Sn2Zn3SeTe4 (R-3m)

Sn2Zn3SeTe4 was built from Sn2Ge3SeTe4 (R3m; itself made from GeTe by substitution) by replacing Ge by Zn.

Structure relaxed by rVV10 in a DFT program. Relaxed separately: r2SCAN+rVV10.

Computing times, on virtual CPUs of a shared AMD EPYC server
Method | k-points | One run
rVV10 | 9×9×9 | 2.4 min on 1 CPU
r2SCAN+rVV10 | 9×9×9 | 1.7 min on 2 CPUs
HSE06 | 5×5×5 | 56 s on 6 CPUs
One run is the wall time to compute the 10-atom cell from scratch, at fixed geometry with those k-points, plus any analysis of its bands, orbitals and charges, which differs between methods.

The density of states is a broadened average over interpolated bands, and can be 20% or more from the value at the Fermi level itself. The geometry comes from the rVV10 functional, which tends to make lattice constants too large, by up to about 3%.

The crystal is trigonal (R-3m). Its primitive cell in JSON:
{"lattice_angstrom": [[0.4904, -3.6447, 2.1232], [0.0, 0.0, 4.2464], [-17.0387, -3.5295, -2.1232]], "species": ["Zn", "Zn", "Zn", "Se", "Sn", "Sn", "Te", "Te", "Te", "Te"], "fractional": [[0.0028, 0.9944, 0.9916], [0.3979, 0.2042, 0.8063], [0.793, 0.414, 0.621], [0.8979, 0.2042, 0.3063], [0.1967, 0.6067, 0.41], [0.5991, 0.8017, 0.2026], [0.0967, 0.8065, 0.7098], [0.4924, 0.0153, 0.5229], [0.3034, 0.3931, 0.0897], [0.6991, 0.6019, 0.9028]]}

Formation energy (eV/atom): rVV10 gives −0.251, r2SCAN+rVV10 gives −0.286
Volume per atom (Å³): rVV10 gives 27.11, r2SCAN+rVV10 gives 25.32
Density of states at E_F (states/eV per atom): rVV10 gives 0.25, r2SCAN+rVV10 gives 0.17
Highest phonon at Γ (cm⁻¹): rVV10 gives 140, r2SCAN+rVV10 gives 154

It has no band gap in rVV10. With 11×11×11 k-points in place of 9×9×9, rVV10 gives a density of states at E_F of 0.21 states/eV per atom.

At 0 K, rVV10 finds a vibration that is very soft or unstable, though r2SCAN+rVV10 finds no imaginary vibration at the zone centre.